Monoclinic K4Ag2AsP from first principles

This crystal was modelled from K2AgAs (C2221) by making a 2 + 2 superlattice of As and P (001) planes.

The geometry is from r2SCAN (VASP, 450 eV cutoff) under symmetry constraints. Values from PBE (Quantum ESPRESSO) and the machine-learned potential PET-OMAD-S follow a separate relaxation.

Computing times, on virtual CPUs of a shared server
Method | k-points | One run
r2SCAN (VASP) | 4×4×2 | not given
r2SCAN (GPAW) | 4×4×2 | 9.3 min on 8 CPUs
PBE (Quantum ESPRESSO) | 4×4×2 | not given
PET-OMAD-S | n/a | under 1 s on 1 CPU
One run is the wall time to compute the 16-atom cell from scratch, at fixed geometry with those k-points, plus any analysis of its bands, orbitals and charges, which differs between methods.

The formation energy's elemental references include orthorhombic P.

Property | Method and value
Band gap (eV) | r2SCAN gives 1.46, PBE gives 1.21
Formation energy (eV/atom) | r2SCAN gives −0.474, PBE gives −0.386, PET-OMAD-S gives −0.354
Volume per atom (Å³) | r2SCAN gives 28.92, PBE gives 29.95, PET-OMAD-S gives 28.08
Bulk modulus (GPa) | PET-OMAD-S gives 22
Harmonic-mean electron mass (m_e) | r2SCAN gives 0.406
Harmonic-mean hole mass (m_e) | r2SCAN gives 1.85

In r2SCAN the gap is indirect; the valence edge is mainly As p, P p and Ag d; the conduction edge is mainly Ag p.

At 0 K, PET-OMAD-S finds no imaginary vibration in a supercell of 64 atoms.

The crystal is monoclinic (C2/m). Its primitive cell in extended XYZ format, in Å:
16
Lattice="6.3098 0.014 0.001 -1.4844 6.1327 0.001 0.0019 0.0024 11.9531" pbc="T T T"
K -0.821 4.234 3.016
K -0.852 4.206 8.939
K 5.678 1.943 0.027
K 5.648 1.915 5.951
K 0.539 5.977 0.027
K 0.519 5.941 5.951
K 4.308 0.207 3.016
K 4.288 0.171 8.939
P 1.201 1.53 3.018
P 3.626 4.619 5.949
As 1.164 1.483 8.938
As 3.662 4.665 0.029
Ag 2.413 3.074 4.483
Ag 2.414 3.075 10.46
Ag 2.394 3.049 1.528
Ag 2.433 3.099 7.439